Relaxed structures: Fe

In pure Fe, one Fe atom in 32 was replaced by Mn, Co or Mo. All runs used one cell of 32 atoms, in which the atoms and the lattice relaxed.

Mn substituting for Fe in Fe (Im-3m), 1 in 32, spin-polarized, relaxed in PBE:
{"group": "Fm-3m", "cell": {"a": 11.322}, "sites": [["Fe", "4b", 0, 0, 0.5], ["Fe", "8c", 0.25, 0.25, 0.25], ["Fe", "24d", 0, 0.25, 0.25], ["Fe", "24e", 0, 0, 0.2497], ["Fe", "32f", 0.1243, 0.1243, 0.1243], ["Fe", "32f", 0.1247, 0.1247, 0.3753], ["Mn", "4a", 0, 0, 0]]}
